Relaxed structures: HfZr4Se7Te3

The amount of Bi in HfZr4Se7Te3 was varied, by putting it in place of one Zr atom (site 1 of 4) in cells of 45 and 15 atoms. In each cell the atoms and the lattice relaxed.

HfZr4Se7Te3 (P3m1), relaxed in rVV10 (our DFT code):
{"group": "P3m1", "cell": {"a": 3.867, "c": 31.981}, "sites": [["Hf", "1a", 0, 0, 0.1995], ["Se", "1b", "1/3", "2/3", 0.2482], ["Se", "1b", "1/3", "2/3", 0.4543], ["Se", "1b", "1/3", "2/3", 0.8514], ["Se", "1c", "2/3", "1/3", 0.1508], ["Se", "1c", "2/3", "1/3", 0.5478], ["Se", "1c", "2/3", "1/3", 0.7526], ["Se", "1c", "2/3", "1/3", 0.9447], ["Te", "1b", "1/3", "2/3", 0.0522], ["Te", "1b", "1/3", "2/3", 0.6553], ["Te", "1c", "2/3", "1/3", 0.3468], ["Zr", "1a", 0, 0, 0.4067], ["Zr", "1a", 0, 0, 0.5954], ["Zr", "1a", 0, 0, 0.802], ["Zr", "1a", 0, 0, 0.9922]]}

HfZr4Se7Te3 (P3m1), relaxed in LDA (GPAW):
{"group": "P3m1", "cell": {"a": 3.712, "c": 30.804}, "sites": [["Hf", "1a", 0, 0, 0.1995], ["Se", "1b", "1/3", "2/3", 0.2499], ["Se", "1b", "1/3", "2/3", 0.4557], ["Se", "1b", "1/3", "2/3", 0.8528], ["Se", "1c", "2/3", "1/3", 0.149], ["Se", "1c", "2/3", "1/3", 0.5464], ["Se", "1c", "2/3", "1/3", 0.7505], ["Se", "1c", "2/3", "1/3", 0.9431], ["Te", "1b", "1/3", "2/3", 0.0545], ["Te", "1b", "1/3", "2/3", 0.6578], ["Te", "1c", "2/3", "1/3", 0.3444], ["Zr", "1a", 0, 0, 0.4061], ["Zr", "1a", 0, 0, 0.596], ["Zr", "1a", 0, 0, 0.8018], ["Zr", "1a", 0, 0, 0.9926]]}

HfZr4Se7Te3 (P3m1), relaxed in r2SCAN+D3(BJ)-ATM (our DFT code):
{"group": "P3m1", "cell": {"a": 3.835, "c": 32.167}, "sites": [["Hf", "1a", 0, 0, 0.1995], ["Se", "1b", "1/3", "2/3", 0.2469], ["Se", "1b", "1/3", "2/3", 0.4534], ["Se", "1b", "1/3", "2/3", 0.85], ["Se", "1c", "2/3", "1/3", 0.1522], ["Se", "1c", "2/3", "1/3", 0.549], ["Se", "1c", "2/3", "1/3", 0.7538], ["Se", "1c", "2/3", "1/3", 0.9457], ["Te", "1b", "1/3", "2/3", 0.0507], ["Te", "1b", "1/3", "2/3", 0.654], ["Te", "1c", "2/3", "1/3", 0.3484], ["Zr", "1a", 0, 0, 0.4069], ["Zr", "1a", 0, 0, 0.5955], ["Zr", "1a", 0, 0, 0.8019], ["Zr", "1a", 0, 0, 0.9921]]}

HfZr4Se7Te3 (P3m1), relaxed in SCAN+rVV10 (VASP):
{"group": "P3m1", "cell": {"a": 3.825, "c": 32.164}, "sites": [["Hf", "1a", 0, 0, 0.1995], ["Se", "1b", "1/3", "2/3", 0.2466], ["Se", "1b", "1/3", "2/3", 0.4539], ["Se", "1b", "1/3", "2/3", 0.8502], ["Se", "1c", "2/3", "1/3", 0.1524], ["Se", "1c", "2/3", "1/3", 0.5488], ["Se", "1c", "2/3", "1/3", 0.7536], ["Se", "1c", "2/3", "1/3", 0.9453], ["Te", "1b", "1/3", "2/3", 0.0507], ["Te", "1b", "1/3", "2/3", 0.6543], ["Te", "1c", "2/3", "1/3", 0.3484], ["Zr", "1a", 0, 0, 0.4072], ["Zr", "1a", 0, 0, 0.5955], ["Zr", "1a", 0, 0, 0.8019], ["Zr", "1a", 0, 0, 0.9918]]}

HfZr4Se7Te3 (P3m1), relaxed in HSE06+D3(BJ) (our DFT code):
{"group": "P3m1", "cell": {"a": 3.758, "c": 30.662}, "sites": [["Hf", "1a", 0, 0, 0.1996], ["Se", "1b", "1/3", "2/3", 0.2501], ["Se", "1b", "1/3", "2/3", 0.4557], ["Se", "1b", "1/3", "2/3", 0.8525], ["Se", "1c", "2/3", "1/3", 0.1491], ["Se", "1c", "2/3", "1/3", 0.5465], ["Se", "1c", "2/3", "1/3", 0.7506], ["Se", "1c", "2/3", "1/3", 0.9433], ["Te", "1b", "1/3", "2/3", 0.0539], ["Te", "1b", "1/3", "2/3", 0.6572], ["Te", "1c", "2/3", "1/3", 0.345], ["Zr", "1a", 0, 0, 0.4063], ["Zr", "1a", 0, 0, 0.5959], ["Zr", "1a", 0, 0, 0.8016], ["Zr", "1a", 0, 0, 0.9926]]}

Bi substituting for Zr (site 1 of 4) in HfZr4Se7Te3 (P3m1), 8.33% Bi, relaxed in r2SCAN+D3(BJ) (our DFT code):
{"group": "P31m", "cell": {"a": 6.672, "c": 32.048}, "sites": [["Bi", "1a", 0, 0, 0.0015], ["Hf", "1a", 0, 0, 0.7982], ["Hf", "2b", "1/3", "2/3", 0.7983], ["Se", "3c", 0, 0.3333, 0.1519], ["Se", "3c", 0, 0.3333, 0.546], ["Se", "3c", 0, 0.3336, 0.7509], ["Se", "3c", 0, 0.6488, 0.0579], ["Se", "3c", 0, 0.6666, 0.2478], ["Se", "3c", 0, 0.6667, 0.4512], ["Se", "3c", 0, 0.6671, 0.8454], ["Te", "3c", 0, 0.3333, 0.3464], ["Te", "3c", 0, 0.3706, 0.948], ["Te", "3c", 0, 0.6667, 0.6507], ["Zr", "1a", 0, 0, 0.1997], ["Zr", "1a", 0, 0, 0.4049], ["Zr", "1a", 0, 0, 0.5923], ["Zr", "2b", "1/3", "2/3", 0.0122], ["Zr", "2b", "1/3", "2/3", 0.1996], ["Zr", "2b", "1/3", "2/3", 0.4049], ["Zr", "2b", "1/3", "2/3", 0.5923]]}

Bi substituting for Zr (site 1 of 4) in HfZr4Se7Te3 (P3m1), 8.33% Bi, relaxed in rVV10 (our DFT code):
{"group": "P31m", "cell": {"a": 6.736, "c": 32.108}, "sites": [["Bi", "1a", 0, 0, 0.0011], ["Hf", "1a", 0, 0, 0.7981], ["Hf", "2b", "1/3", "2/3", 0.7983], ["Se", "3c", 0, 0.3333, 0.1508], ["Se", "3c", 0, 0.3333, 0.5453], ["Se", "3c", 0, 0.3337, 0.75], ["Se", "3c", 0, 0.6465, 0.059], ["Se", "3c", 0, 0.6666, 0.2486], ["Se", "3c", 0, 0.6667, 0.4521], ["Se", "3c", 0, 0.6673, 0.8464], ["Te", "3c", 0, 0.3333, 0.3455], ["Te", "3c", 0, 0.3735, 0.9467], ["Te", "3c", 0, 0.6667, 0.6519], ["Zr", "1a", 0, 0, 0.1996], ["Zr", "1a", 0, 0, 0.4049], ["Zr", "1a", 0, 0, 0.5924], ["Zr", "2b", "1/3", "2/3", 0.0124], ["Zr", "2b", "1/3", "2/3", 0.1996], ["Zr", "2b", "1/3", "2/3", 0.4049], ["Zr", "2b", "1/3", "2/3", 0.5924]]}

Bi substituting for Zr (site 1 of 4) in HfZr4Se7Te3 (P3m1), 8.33% Bi, relaxed in r2SCAN+D3(BJ)-ATM (our DFT code):
{"group": "P31m", "cell": {"a": 6.682, "c": 32.27}, "sites": [["Bi", "1a", 0, 0, 0.0013], ["Hf", "1a", 0, 0, 0.7982], ["Hf", "2b", "1/3", "2/3", 0.7983], ["Se", "3c", 0, 0.3333, 0.5463], ["Se", "3c", 0, 0.3333, 0.1523], ["Se", "3c", 0, 0.3335, 0.7513], ["Se", "3c", 0, 0.6495, 0.0576], ["Se", "3c", 0, 0.6667, 0.2475], ["Se", "3c", 0, 0.6667, 0.4508], ["Se", "3c", 0, 0.667, 0.845], ["Te", "3c", 0, 0.3333, 0.3468], ["Te", "3c", 0, 0.3712, 0.9484], ["Te", "3c", 0, 0.6667, 0.6503], ["Zr", "1a", 0, 0, 0.1997], ["Zr", "1a", 0, 0, 0.4048], ["Zr", "1a", 0, 0, 0.5923], ["Zr", "2b", "1/3", "2/3", 0.0124], ["Zr", "2b", "1/3", "2/3", 0.1997], ["Zr", "2b", "1/3", "2/3", 0.4048], ["Zr", "2b", "1/3", "2/3", 0.5923]]}

Bi substituting for Zr (site 1 of 4) in HfZr4Se7Te3 (P3m1), 8.33% Bi, relaxed in SCAN+rVV10 (VASP):
{"group": "P31m", "cell": {"a": 6.656, "c": 32.295}, "sites": [["Bi", "1a", 0, 0, 0.998], ["Hf", "1a", 0, 0, 0.7977], ["Hf", "2b", "1/3", "2/3", 0.7978], ["Se", "3c", 0, 0.3333, 0.5463], ["Se", "3c", 0, 0.3336, 0.1521], ["Se", "3c", 0, 0.3336, 0.7511], ["Se", "3c", 0, 0.6558, 0.0582], ["Se", "3c", 0, 0.6667, 0.4508], ["Se", "3c", 0, 0.6668, 0.2478], ["Se", "3c", 0, 0.6672, 0.8444], ["Te", "3c", 0, 0.3333, 0.3462], ["Te", "3c", 0, 0.3813, 0.9487], ["Te", "3c", 0, 0.6667, 0.6509], ["Zr", "1a", 0, 0, 0.1998], ["Zr", "1a", 0, 0, 0.4046], ["Zr", "1a", 0, 0, 0.5925], ["Zr", "2b", "1/3", "2/3", 0.0142], ["Zr", "2b", "1/3", "2/3", 0.1998], ["Zr", "2b", "1/3", "2/3", 0.4046], ["Zr", "2b", "1/3", "2/3", 0.5925]]}

Bi substituting for Zr (site 1 of 4) in HfZr4Se7Te3 (P3m1), 8.33% Bi, relaxed in HSE06+D3(BJ) (our DFT code):
{"group": "P31m", "cell": {"a": 6.551, "c": 30.766}, "sites": [["Bi", "1a", 0, 0, 0.0025], ["Hf", "1a", 0, 0, 0.7982], ["Hf", "2b", "1/3", "2/3", 0.7984], ["Se", "3c", 0, 0.3333, 0.1496], ["Se", "3c", 0, 0.3333, 0.5439], ["Se", "3c", 0, 0.3337, 0.7483], ["Se", "3c", 0, 0.6466, 0.06], ["Se", "3c", 0, 0.6666, 0.2505], ["Se", "3c", 0, 0.6667, 0.4533], ["Se", "3c", 0, 0.6674, 0.8483], ["Te", "3c", 0, 0.3333, 0.3437], ["Te", "3c", 0, 0.3676, 0.9451], ["Te", "3c", 0, 0.6667, 0.6535], ["Zr", "1a", 0, 0, 0.1999], ["Zr", "1a", 0, 0, 0.4044], ["Zr", "1a", 0, 0, 0.5928], ["Zr", "2b", "1/3", "2/3", 0.0112], ["Zr", "2b", "1/3", "2/3", 0.1998], ["Zr", "2b", "1/3", "2/3", 0.4044], ["Zr", "2b", "1/3", "2/3", 0.5928]]}

Bi substituting for Zr (site 1 of 4) in HfZr4Se7Te3 (P3m1), 25% Bi, relaxed in r2SCAN+D3(BJ) (our DFT code):
15
Lattice="3.848 0 0 -1.924 3.3324 0 0 0 32.4452" pbc="T T T"
Te 0 2.222 1.871
Se 1.924 1.111 5.149
Hf 0 0 6.662
Se 0 2.222 8.181
Te 1.924 1.111 11.393
Zr 0 0 13.267
Se 0 2.222 14.755
Se 1.924 1.111 17.793
Zr 0 0 19.282
Te 0 2.222 21.155
Se 1.924 1.111 24.314
Zr 0 0 25.859
Se 0 2.222 27.393
Se 1.924 1.111 30.373
Bi 0 0 32.114

Bi substituting for Zr (site 1 of 4) in HfZr4Se7Te3 (P3m1), 25% Bi, relaxed in rVV10 (our DFT code):
15
Lattice="3.8873 0 0 -1.9436 3.3665 0 0 0 32.5852" pbc="T T T"
Te 0 2.244 1.959
Se 1.944 1.122 5.19
Hf 0 0 6.736
Se 0 2.244 8.289
Te 1.944 1.122 11.431
Zr 0 0 13.34
Se 0 2.244 14.853
Se 1.944 1.122 17.845
Zr 0 0 19.359
Te 0 2.244 21.267
Se 1.944 1.122 24.368
Zr 0 0 25.943
Se 0 2.244 27.51
Se 1.944 1.122 30.41
Bi 0 0 32.182

Bi substituting for Zr (site 1 of 4) in HfZr4Se7Te3 (P3m1), 25% Bi, relaxed in LDA (GPAW):
15
Lattice="3.7393 0 0 -1.8697 3.2384 0 0 0 31.2818" pbc="T T T"
Te 0 2.159 1.913
Se 1.87 1.079 4.889
Hf 0 0 6.432
Se 0 2.159 7.972
Te 1.87 1.079 10.887
Zr 0 0 12.777
Se 0 2.159 14.289
Se 1.87 1.079 17.096
Zr 0 0 18.608
Te 0 2.159 20.498
Se 1.87 1.079 23.358
Zr 0 0 24.923
Se 0 2.159 26.486
Se 1.87 1.079 29.181
Bi 0 0 30.945

Bi substituting for Zr (site 1 of 4) in HfZr4Se7Te3 (P3m1), 25% Bi, relaxed in r2SCAN+D3(BJ)-ATM (our DFT code):
15
Lattice="3.8538 0 0 -1.9269 3.3375 0 0 0 32.6467" pbc="T T T"
Te 0 2.225 1.871
Se 1.927 1.113 5.189
Hf 0 0 6.701
Se 0 2.225 8.219
Te 1.927 1.113 11.474
Zr 0 0 13.348
Se 0 2.225 14.834
Se 1.927 1.113 17.916
Zr 0 0 19.402
Te 0 2.225 21.276
Se 1.927 1.113 24.477
Zr 0 0 26.022
Se 0 2.225 27.554
Se 1.927 1.113 30.575
Bi 0 0 32.315

Bi substituting for Zr (site 1 of 4) in HfZr4Se7Te3 (P3m1), 25% Bi, relaxed in SCAN+rVV10 (VASP):
15
Lattice="3.8415 0 0 -1.9208 3.3268 0 0 0 32.5887" pbc="T T T"
Te 0 2.218 1.87
Se 1.921 1.109 5.153
Hf 0 0 6.659
Se 0 2.218 8.169
Te 1.921 1.109 11.442
Zr 0 0 13.328
Se 0 2.218 14.82
Se 1.921 1.109 17.886
Zr 0 0 19.378
Te 0 2.218 21.262
Se 1.921 1.109 24.439
Zr 0 0 25.99
Se 0 2.218 27.532
Se 1.921 1.109 30.514
Bi 0 0 32.269

Bi substituting for Zr (site 1 of 4) in HfZr4Se7Te3 (P3m1), 25% Bi, relaxed in HSE06+D3(BJ) (our DFT code):
15
Lattice="3.7749 0 0 -1.8875 3.2692 0 0 0 31.17" pbc="T T T"
Te 0 2.179 1.873
Se 1.887 1.09 4.866
Hf 0 0 6.405
Se 0 2.179 7.95
Te 1.887 1.09 10.863
Zr 0 0 12.735
Se 0 2.179 14.242
Se 1.887 1.09 17.03
Zr 0 0 18.538
Te 0 2.179 20.409
Se 1.887 1.09 23.272
Zr 0 0 24.833
Se 0 2.179 26.383
Se 1.887 1.09 29.11
Bi 0 0 30.852
